Relaxed structures: Pt

Biaxial strain was applied to pure Pt in the (0001) plane. Positive strain is tensile. The atoms and the rest of the lattice relaxed, so that the only stress is the imposed one.

Pt (P63/mmc), +1.5% biaxial strain in the (0001) plane, relaxed in PBEsol (VASP):
{"group": "P6_3/mmc", "cell": {"a": 2.769, "c": 4.615}, "sites": [["Pt", "2c", "1/3", "2/3", 0.25]]}

Pt (P63/mmc), +3% biaxial strain in the (0001) plane, relaxed in PBEsol (VASP):
{"group": "P6_3/mmc", "cell": {"a": 2.81, "c": 4.526}, "sites": [["Pt", "2c", "1/3", "2/3", 0.25]]}

Pt (P63/mmc), +4.5% biaxial strain in the (0001) plane, relaxed in PBEsol (VASP):
{"group": "P6_3/mmc", "cell": {"a": 2.85, "c": 4.421}, "sites": [["Pt", "2c", "1/3", "2/3", 0.25]]}

Pt (P63/mmc), +4.5% biaxial strain in the (0001) plane, other dimensions held, relaxed in PBEsol (VASP):
{"group": "P6_3/mmc", "cell": {"a": 2.85, "c": 4.692}, "sites": [["Pt", "2c", "1/3", "2/3", 0.25]]}
